Computed properties of Ir8Li3ZnGe4 (I4/mmm)

This crystal was derived from Co2ZnGe (P4/mmm) by replacing 75% of the Zn by Li in an ordered pattern, then replacing Co by Ir.

How was it computed?
Our DFT code relaxed the cell in PBEsol, with our DFT code's soft PAW datasets, plane waves to 420 eV, Gaussian smearing of 0.1 eV. A copy was also relaxed with the hybrid HSE06 (our DFT code), the machine-learned potential MACE-MPA-0 and GAM (VASP).

Computing times, on virtual CPUs of a shared AMD EPYC server
Method | k-points | One run
PBEsol (our DFT code) | 6×6×6 | 44 s on 1 CPU
GAM (VASP) | 6×6×6 | not given
r2SCAN (our DFT code) | 6×6×6 | 56 s on 1 CPU
HSE06 (our DFT code) | 6×6×6 | 60 s on 12 CPUs
MACE-MPA-0 | n/a | under 1 s on 1 CPU
One run is the wall time to compute the 16-atom cell from scratch, at fixed geometry with those k-points, plus any analysis of its bands, orbitals and charges, which differs between methods.

HSE06 tends to make a metal's bands too wide and its moments too large, so a GGA is often nearer to measurement. GAM is a nonseparable gradient functional of the Minnesota family, made for molecules, including those with transition metals. The density of states is a broadened average over interpolated bands, and can be 20% or more from the value at the Fermi level itself.

What does the calculation predict?
Formation energy (eV/atom): PBEsol gives −0.237, HSE06 gives −0.369, MACE-MPA-0 gives −0.220, GAM gives −0.301
Volume per atom (Å³): PBEsol gives 13.05, HSE06 gives 13.06, MACE-MPA-0 gives 13.35, GAM gives 13.29
Bulk modulus (GPa): PBEsol gives 206, MACE-MPA-0 gives 185
Density of states within 0.4 eV of E_F (states/eV per atom): PBEsol gives 0.24, HSE06 gives 0.17, GAM gives 0.24
Shear modulus (GPa): PBEsol gives 91, MACE-MPA-0 gives 73
Debye temperature from elasticity (K): PBEsol gives 345, MACE-MPA-0 gives 312

It has no band gap in PBEsol, and the states at the Fermi level are mainly Ir d. It has none in HSE06 either.

What is known of its stability?
At 0 K, PBEsol finds no imaginary vibration at the zone centre.

Where are the atoms?
Tetragonal, I4/mmm (No. 139), with a = 5.984 Å, c = 11.664 Å
Ir 16m (0.249, 0.249, 0.1265)
Li 2b (0, 0, 1/2), 4c (0, 1/2, 0)
Zn 2a (0, 0, 0)
Ge 4e (0, 0, 0.2540), 4d (0, 1/2, 1/4)